Relaxed structures: Si3N4

One point defect at a time was put into Si3N4: N vacancy (site 2 of 2); Si vacancy. The perfect cell has 28 atoms. Its lattice was held, and the atoms relaxed.

A neutral N vacancy (site 2 of 2) in Si3N4 (P63/m), 28-atom cell, spin-polarized, relaxed in PBE (VASP):
27
Lattice="0 0 5.8506 7.6607 0 0 -3.8304 6.6344 0" pbc="T T T"
Si 5.224 1.156 0.733
Si 2.237 1.539 0.736
N -1.02 2.179 0.73
N 3.85 2.227 0.741
Si 4.111 3.973 0.742
N 2.469 4.66 0.753
N -1.469 6.422 0.751
N 5.243 0.2 2.194
N 1.395 2.005 2.194
Si -0.209 2.675 2.194
N -0.067 4.405 2.194
Si 1.565 5.093 2.194
Si -1.552 5.376 2.194
N 3.85 2.227 3.647
Si 4.111 3.973 3.646
N 2.469 4.66 3.635
N -1.469 6.422 3.637
Si 5.224 1.156 3.654
Si 2.237 1.539 3.652
N -1.02 2.179 3.658
N 5.241 0.203 5.119
N 1.401 2.006 5.119
Si -0.203 2.704 5.119
N 0.02 4.433 5.119
N 4.885 4.445 5.119
Si 1.633 5.1 5.119
Si -1.388 5.478 5.119

A neutral Si vacancy in Si3N4 (P63/m), 28-atom cell, spin-polarized, relaxed in PBE (VASP):
27
Lattice="0 0 5.8506 7.6607 0 0 -3.8304 6.6344 0" pbc="T T T"
N -1.433 6.469 0.603
Si 5.184 1.177 0.726
Si 2.216 1.512 0.719
N -1.044 2.178 0.721
N 3.805 2.226 0.725
Si 4.054 3.954 0.739
N 2.479 4.723 0.723
N 5.237 0.238 2.194
N 1.353 1.925 2.194
Si -0.247 2.65 2.194
N 0.155 4.316 2.194
N 4.874 4.296 2.194
Si 1.651 5.161 2.194
Si 4.054 3.954 3.649
Si 5.184 1.177 3.662
Si 2.216 1.512 3.669
N -1.044 2.178 3.666
N 3.805 2.226 3.663
N 2.479 4.723 3.665
N -1.433 6.469 3.785
N 5.236 0.227 5.119
N 1.379 2.052 5.119
Si -0.227 2.69 5.119
N 0.014 4.421 5.119
N 4.865 4.386 5.119
Si 1.614 5.138 5.119
Si -1.413 5.43 5.119
